Monoclinic Au2AgCuIn2 from first principles

The starting structure is that of AgIn2 (I4/mcm), with 1/2 of the Ag replaced by Cu and 1/2 of the In replaced by Au in one ordered arrangement.

How was it computed?
Structure relaxed by PBEsol in our DFT code. Relaxed separately: the machine-learned potential MACE-MPA-0.

Computing times, on virtual CPUs of a shared AMD EPYC server
Method | k-points | One run
PBEsol (our DFT code) | 8×8×9 | 2.5 min on 1 CPU
r2SCAN-L (VASP) | 8×8×9 | not given
r2SCAN (our DFT code) | 8×8×9 | 2.8 min on 1 CPU
HSE06 (our DFT code) | 7×7×7 | 5.5 min on 6 CPUs
MACE-MPA-0 | n/a | under 1 s on 1 CPU
One run is the wall time to compute the 6-atom cell from scratch, at fixed geometry with those k-points, plus any analysis of its bands, orbitals and charges, which differs between methods.

PBEsol: This metal's shear constants change too much with the k-mesh or smearing to give. The plasma energy is the unscreened one, from the bands' slopes on the Fermi surface, which was sampled on a fine grid of its own, and not on the k-mesh. It is not the plasmon's energy, which is shifted by transitions between bands. Among metals that have been measured, Drude fits to optical data mostly come within 10% of such values for simple and noble metals. They are up to about 40% lower for transition metals and their compounds, and lower still for strongly correlated ones. The mean over directions is a root mean square. Spin-orbit coupling can matter with Au: in tests on metals with 5d elements, it lowered the plasma energy by 5% typically and 17% at most. The product ρλ of resistivity and mean free path follows from the Fermi surface alone, which was sampled on a fine grid of its own, and not on the k-mesh. It assumes one mean free path λ for all electrons, and gives neither ρ nor λ by itself. The smaller it is, the less resistivity a thin film's or wire's surfaces add. As a guide to real films it is rough: among metals that have been measured, fits to resistivity against thickness match it for some, and are larger for most, at times tenfold. The mean over directions is a harmonic one. Spin-orbit coupling can matter with Au: in tests on W and Pt, it raised ρλ by 10 to 25%.

Where are the atoms?
The crystal is monoclinic (C2). Its primitive cell in extended XYZ format, in Å:
6
Lattice="4.7619 -2.7176 0.307 4.7619 2.7176 0.307 -3.4355 0 3.9469" pbc="T T T"
Cu 3.044 2.162 2.281
Ag 4.762 2.686 0.307
In 4.623 -0.398 2.002
In 1.465 -0.398 2.559
Au 6.775 0.691 0.512
Au -0.686 0.691 4.049

What does the calculation predict?
Formation energy (eV/atom): PBEsol gives −0.088, MACE-MPA-0 gives −0.069
Volume per atom (Å³): PBEsol gives 17.98, MACE-MPA-0 gives 19.22
Drude plasma energy (mean over directions), in eV: PBEsol gives 6.31
Resistivity times mean free path, ρλ (mean over directions), in 10⁻¹⁶ Ω m²: PBEsol gives 13.5

It has no band gap in PBEsol. It has none in HSE06 either.

What is known of its stability?
At 0 K, r2SCAN in our DFT code finds no imaginary vibration at the zone centre, though MACE-MPA-0 finds a vibration that is very soft or unstable.